Relaxed structures: Sn2Pt3SSe9

One point defect at a time was put into Sn2Pt3SSe9: Se vacancy (site 3 of 9); Se vacancy (site 7 of 9); Se-on-Pt antisite (site 1 of 3). The perfect cell has 45 atoms. Its lattice was held, and the atoms relaxed.

Sn2Pt3SSe9 (P3m1), relaxed in r2SCAN+D3(BJ):
{"group": "P3m1", "cell": {"a": 3.742, "c": 28.238}, "sites": [["Pt", "1a", 0, 0, 0.2138], ["Pt", "1a", 0, 0, 0.3861], ["Pt", "1a", 0, 0, 0.8003], ["S", "1c", "2/3", "1/3", 0.2544], ["Se", "1b", "1/3", "2/3", 0.1687], ["Se", "1b", "1/3", "2/3", 0.3408], ["Se", "1b", "1/3", "2/3", 0.5367], ["Se", "1b", "1/3", "2/3", 0.7546], ["Se", "1b", "1/3", "2/3", 0.9509], ["Se", "1c", "2/3", "1/3", 0.0644], ["Se", "1c", "2/3", "1/3", 0.432], ["Se", "1c", "2/3", "1/3", 0.6502], ["Se", "1c", "2/3", "1/3", 0.8461], ["Sn", "1a", 0, 0, 0.0075], ["Sn", "1a", 0, 0, 0.5934]]}

Sn2Pt3SSe9 (P3m1), relaxed in rVV10:
{"group": "P3m1", "cell": {"a": 3.845, "c": 27.459}, "sites": [["Pt", "1a", 0, 0, 0.2119], ["Pt", "1a", 0, 0, 0.3881], ["Pt", "1a", 0, 0, 0.8003], ["S", "1b", "1/3", "2/3", 0.2541], ["Se", "1b", "1/3", "2/3", 0.0668], ["Se", "1b", "1/3", "2/3", 0.4358], ["Se", "1b", "1/3", "2/3", 0.6541], ["Se", "1b", "1/3", "2/3", 0.8479], ["Se", "1c", "2/3", "1/3", 0.165], ["Se", "1c", "2/3", "1/3", 0.3409], ["Se", "1c", "2/3", "1/3", 0.5344], ["Se", "1c", "2/3", "1/3", 0.7528], ["Se", "1c", "2/3", "1/3", 0.947], ["Sn", "1a", 0, 0, 0.0066], ["Sn", "1a", 0, 0, 0.5943]]}

A neutral Se vacancy (site 3 of 9) in Sn2Pt3SSe9 (P3m1), 45-atom cell, relaxed in r2SCAN+D3(BJ):
{"group": "P31m", "cell": {"a": 6.481, "c": 28.238}, "sites": [["Pt", "3c", 0, 0.666, 0.7841], ["Pt", "3c", 0, 0.6667, 0.2008], ["Pt", "3c", 0, 0.6697, 0.6113], ["S", "3c", 0, 0.3314, 0.7431], ["Se", "1a", 0, 0, 0.0489], ["Se", "1a", 0, 0, 0.2465], ["Se", "1a", 0, 0, 0.4666], ["Se", "1a", 0, 0, 0.8286], ["Se", "2b", "1/3", "2/3", 0.0488], ["Se", "2b", "1/3", "2/3", 0.2466], ["Se", "2b", "1/3", "2/3", 0.466], ["Se", "2b", "1/3", "2/3", 0.6569], ["Se", "2b", "1/3", "2/3", 0.8292], ["Se", "3c", 0, 0.3262, 0.5682], ["Se", "3c", 0, 0.3326, 0.3525], ["Se", "3c", 0, 0.3333, 0.9352], ["Se", "3c", 0, 0.3333, 0.1551], ["Sn", "3c", 0, 0.6662, 0.4093], ["Sn", "3c", 0, 0.6667, 0.9921]]}

A neutral Se vacancy (site 3 of 9) in Sn2Pt3SSe9 (P3m1), 45-atom cell, relaxed in rVV10:
{"group": "P31m", "cell": {"a": 6.66, "c": 27.459}, "sites": [["Pt", "3c", 0, 0.666, 0.7861], ["Pt", "3c", 0, 0.6667, 0.2008], ["Pt", "3c", 0, 0.6697, 0.6096], ["S", "3c", 0, 0.3326, 0.7436], ["Se", "1a", 0, 0, 0.0527], ["Se", "1a", 0, 0, 0.2482], ["Se", "1a", 0, 0, 0.4697], ["Se", "1a", 0, 0, 0.8323], ["Se", "2b", "1/3", "2/3", 0.0527], ["Se", "2b", "1/3", "2/3", 0.2484], ["Se", "2b", "1/3", "2/3", 0.4678], ["Se", "2b", "1/3", "2/3", 0.657], ["Se", "2b", "1/3", "2/3", 0.833], ["Se", "3c", 0, 0.3242, 0.565], ["Se", "3c", 0, 0.332, 0.3483], ["Se", "3c", 0, 0.3332, 0.1532], ["Se", "3c", 0, 0.3334, 0.9328], ["Sn", "3c", 0, 0.6656, 0.4081], ["Sn", "3c", 0, 0.6667, 0.9929]]}

A neutral Se vacancy (site 7 of 9) in Sn2Pt3SSe9 (P3m1), 45-atom cell, relaxed in r2SCAN+D3(BJ):
44
Lattice="5.6127 3.2405 0 0 -6.481 0 0 0 -28.2379" pbc="T T T"
Sn 0.052 -6.444 -28.039
Sn 1.922 -3.205 -28.035
Sn 3.794 0.036 -28.039
Se 0.042 -4.29 -26.43
Se 3.786 -4.29 -26.431
Se 1.915 -1.048 -26.431
Se 1.786 -5.444 -23.468
Se 3.657 -2.203 -23.467
Se 5.528 1.037 -23.468
Pt 1.785 -3.284 -22.193
Pt 5.526 -3.284 -22.193
Pt 3.656 -0.044 -22.193
S 3.654 -4.365 -21.047
S 1.784 -1.125 -21.047
S 5.525 -1.125 -21.047
Se 1.751 -5.465 -18.607
Se 3.62 -2.224 -18.602
Se 5.491 1.018 -18.607
Pt 1.748 -3.305 -17.328
Pt 5.491 -3.306 -17.327
Pt 3.619 -0.063 -17.327
Se 3.617 -4.379 -16.028
Se 1.753 -1.149 -16.028
Se 5.483 -1.149 -16.035
Se 1.682 -5.362 -13.163
Se 5.546 0.907 -13.163
Se 3.487 -2.301 -12.778
Sn 3.528 0.101 -11.688
Sn 5.588 3.014 -11.688
Sn 1.636 -3.37 -10.917
Se 1.864 -0.738 -9.825
Se 4.029 1.993 -9.825
Se 2.066 -5.255 -6.963
Se 0.218 -2.055 -6.963
Se 3.947 -2.036 -6.984
Pt 0.204 -6.358 -5.683
Pt 2.079 -3.114 -5.661
Pt 3.946 0.124 -5.683
Se 0.197 -4.201 -4.393
Se 2.072 -0.945 -4.383
Se 3.954 2.276 -4.383
Se 1.93 -5.358 -1.399
Se 0.061 -2.121 -1.399
Se 3.801 -2.12 -1.401

A neutral Se vacancy (site 7 of 9) in Sn2Pt3SSe9 (P3m1), 45-atom cell, relaxed in rVV10:
44
Lattice="5.7681 3.3302 0 0 -6.6604 0 0 0 -27.4595" pbc="T T T"
Sn 0.058 -6.619 -27.281
Sn 1.979 -3.291 -27.273
Sn 3.904 0.039 -27.281
Se 0.039 -4.412 -25.624
Se 3.89 -4.412 -25.628
Se 1.965 -1.076 -25.628
Se 1.826 -5.599 -22.922
Se 3.748 -2.27 -22.921
Se 5.672 1.06 -22.922
Pt 1.824 -3.381 -21.632
Pt 5.67 -3.38 -21.633
Pt 3.747 -0.05 -21.633
S 3.746 -4.492 -20.473
S 1.823 -1.161 -20.473
S 5.668 -1.161 -20.474
Se 1.772 -5.633 -18.092
Se 3.69 -2.303 -18.085
Se 5.615 1.03 -18.092
Pt 1.766 -3.414 -16.794
Pt 5.614 -3.414 -16.795
Pt 3.691 -0.082 -16.795
Se 3.686 -4.521 -15.479
Se 1.768 -1.198 -15.479
Se 5.604 -1.199 -15.493
Se 1.734 -5.487 -12.858
Se 5.723 0.924 -12.858
Se 3.56 -2.379 -12.522
Sn 3.629 0.079 -11.377
Sn 5.723 3.113 -11.377
Sn 1.704 -3.45 -10.536
Se 1.944 -0.78 -9.444
Se 4.136 2.083 -9.444
Se 2.151 -5.378 -6.817
Se 0.258 -2.099 -6.817
Se 4.089 -2.073 -6.847
Pt 0.239 -6.517 -5.523
Pt 2.17 -3.181 -5.498
Pt 4.084 0.145 -5.523
Se 0.233 -4.299 -4.223
Se 2.16 -0.953 -4.206
Se 4.094 2.356 -4.206
Se 1.996 -5.497 -1.458
Se 0.077 -2.174 -1.458
Se 3.917 -2.172 -1.46

A neutral Se-on-Pt antisite (site 1 of 3) in Sn2Pt3SSe9 (P3m1), 45-atom cell, relaxed in r2SCAN+D3(BJ):
{"group": "P31m", "cell": {"a": 6.481, "c": 28.238}, "sites": [["Pt", "1a", 0, 0, 0.2004], ["Pt", "1a", 0, 0, 0.6098], ["Pt", "2b", "1/3", "2/3", 0.2004], ["Pt", "2b", "1/3", "2/3", 0.6113], ["Pt", "2b", "1/3", "2/3", 0.7876], ["S", "3c", 0, 0.6333, 0.7435], ["Se", "1a", 0, 0, 0.7841], ["Se", "3c", 0, 0.3298, 0.6563], ["Se", "3c", 0, 0.3326, 0.4622], ["Se", "3c", 0, 0.3329, 0.8352], ["Se", "3c", 0, 0.3333, 0.246], ["Se", "3c", 0, 0.3333, 0.0517], ["Se", "3c", 0, 0.6643, 0.5651], ["Se", "3c", 0, 0.6661, 0.3488], ["Se", "3c", 0, 0.6665, 0.9383], ["Se", "3c", 0, 0.6666, 0.1547], ["Sn", "1a", 0, 0, 0.4053], ["Sn", "1a", 0, 0, 0.9952], ["Sn", "2b", "1/3", "2/3", 0.4056], ["Sn", "2b", "1/3", "2/3", 0.9951]]}

A neutral Se-on-Pt antisite (site 1 of 3) in Sn2Pt3SSe9 (P3m1), 45-atom cell, relaxed in rVV10:
{"group": "P31m", "cell": {"a": 6.66, "c": 27.459}, "sites": [["Pt", "1a", 0, 0, 0.2003], ["Pt", "1a", 0, 0, 0.609], ["Pt", "2b", "1/3", "2/3", 0.2003], ["Pt", "2b", "1/3", "2/3", 0.61], ["Pt", "2b", "1/3", "2/3", 0.789], ["S", "3c", 0, 0.6347, 0.7432], ["Se", "1a", 0, 0, 0.7859], ["Se", "3c", 0, 0.3311, 0.6571], ["Se", "3c", 0, 0.3324, 0.4649], ["Se", "3c", 0, 0.3333, 0.2478], ["Se", "3c", 0, 0.3343, 0.055], ["Se", "3c", 0, 0.3375, 0.8388], ["Se", "3c", 0, 0.6653, 0.5622], ["Se", "3c", 0, 0.6658, 0.3452], ["Se", "3c", 0, 0.6667, 0.1527], ["Se", "3c", 0, 0.6668, 0.935], ["Sn", "1a", 0, 0, 0.4046], ["Sn", "1a", 0, 0, 0.9958], ["Sn", "2b", "1/3", "2/3", 0.4052], ["Sn", "2b", "1/3", "2/3", 0.995]]}
